Computed properties of Mg3Pb2HgS6 (P3m1)

Mg3Pb2HgS6 was derived from Mg3Cd2HgS6 (P3m1; itself made from CdS by substitution) by replacing Cd by Pb.

How was it computed?
We optimised the atoms and lattice with plane-wave HSE06 in our DFT code, keeping the symmetry. We then ran PBEsol+SOC (VASP) on the result. For comparison we relaxed it with r2SCAN (our DFT code).

Computing times, on virtual CPUs of a shared AMD EPYC server
Method | k-points | One run
HSE06 (our DFT code) | 4×4×1 | 69 s on 1 CPU
r2SCAN (our DFT code) | 8×8×2 | 76 s on 1 CPU
PBEsol+SOC (VASP) | 8×8×2 | not given
r2SCAN+rVV10 (our DFT code) | 8×8×2 | 47 s on 2 CPUs
TASK (VASP) | 8×8×2 | not given
B3PW91 (VASP) | 4×4×1 | not given
One run is the wall time to compute the 12-atom cell from scratch, at fixed geometry with those k-points, plus any analysis of its bands, orbitals and charges, which differs between methods. Semilocal runs correct the energies, forces and stresses of HSE06 (our DFT code) and B3PW91 (VASP) for a coarse k-mesh, and a single run's time leaves them out.

A machine-learned potential finds that this structure, once disturbed, distorts and gains at least 33 meV per atom. The formation energy's elemental references include the S8 molecule. The HSE06 k-mesh is coarse, which can put its gap about 0.05 eV off.

What does the calculation predict?
Band gap (eV): HSE06 gives 2.13, r2SCAN gives 1.68, PBEsol+SOC gives 1.15
Formation energy (eV/atom): HSE06 gives −0.916, r2SCAN gives −0.993
Volume per atom (Å³): HSE06 gives 27.03, r2SCAN gives 26.96
Highest TO phonon at Γ (cm⁻¹): HSE06 gives 360, r2SCAN gives 360

In HSE06 the gap is indirect.

What is known of its stability?
At 0 K, HSE06 finds a vibration that is very soft or unstable.

Where are the atoms?
data_Mg3Pb2HgS6
_symmetry_space_group_name_H-M 'P3m1'
_symmetry_Int_Tables_number 156
_cell_length_a 4.132
_cell_length_b 4.132
_cell_length_c 21.932
_cell_angle_alpha 90
_cell_angle_beta 90
_cell_angle_gamma 120
loop_
_atom_site_label
_atom_site_fract_x
_atom_site_fract_y
_atom_site_fract_z
Mg1 0 0 0.9864
Mg2 0 0 0.3392
Mg3 0.3333 0.6667 0.8477
S1 0.3333 0.6667 0.3083
S2 0 0 0.102
S3 0.3333 0.6667 0.6107
S4 0 0 0.4542
S5 0.3333 0.6667 0.9609
S6 0 0 0.8169
Pb1 0.3333 0.6667 0.1645
Pb2 0 0 0.6734
Hg1 0.3333 0.6667 0.4898